SrAg2ZrSe4 (Cmm2)

This crystal was modelled from BaAg2ZrTe4 (Cmm2; itself made from DyAgTe2 by substitution) by replacing Ba by Sr, then replacing Te by Se.

How was it computed?
PBE: plane-wave DFT (our DFT code), gave the structure
HSE06: hybrid DFT (VASP), at the PBE geometry
r2SCAN: meta-GGA DFT (our DFT code), relaxed for itself

Computing times, on virtual CPUs of a shared Intel Xeon (Granite Rapids) server
Method | k-points | One run
PBE (our DFT code) | 4×4×5 | 39 s on 1 CPU
r2SCAN (our DFT code) | 4×4×5 | 2 min on 1 CPU
HSE06 (VASP) | 2×2×3 | not given
One run is the wall time to compute the 8-atom cell from scratch, at fixed geometry with those k-points, plus any analysis of its bands, orbitals and charges, which differs between methods.

The cell's proportions changed by 25% as it relaxed. The HSE06 k-mesh misses a band edge, which was reached by a step of 0.29 eV along the PBE bands.

Where are the atoms?
The crystal is orthorhombic (Cmm2). Its primitive cell in extended XYZ format, in Å:
8
Lattice="4.5838 0 -4.904 4.5838 0 4.904 0 -4.611 0" pbc="T T T"
Zr 0 -0.564 0
Ag 2.292 -0.103 2.452
Ag 2.292 -0.103 -2.452
Se 4.584 -3.374 -3.051
Se 2.51 -1.342 0
Se 4.584 -3.374 3.051
Se 6.658 -1.342 0
Sr 4.584 -3.631 0

Zr has 6 Se at 2.58 to 3.37 Å.

What does the calculation predict?
Property | PBE | HSE06 | r2SCAN
Band gap (eV) | 0.99 | 1.84 | 0.97
Formation energy (eV/atom) | −1.009 | n/a | −1.183
Volume per atom (Å³) | 25.91 | n/a | 24.99
Bulk modulus (GPa) | 23 | n/a | 45
Harmonic-mean electron mass (m_e) | 0.353 | n/a | 0.568
Harmonic-mean hole mass (m_e) | 0.55 | n/a | 0.70

In PBE the gap is indirect; the valence edge is mainly Se p and Ag d. The machine-learned potential PET-OMat-S+D3(BJ) has no result, as it relaxes the parent to another structure.

What is known of its stability?
At 0 K, PBE finds no imaginary vibration at the zone centre.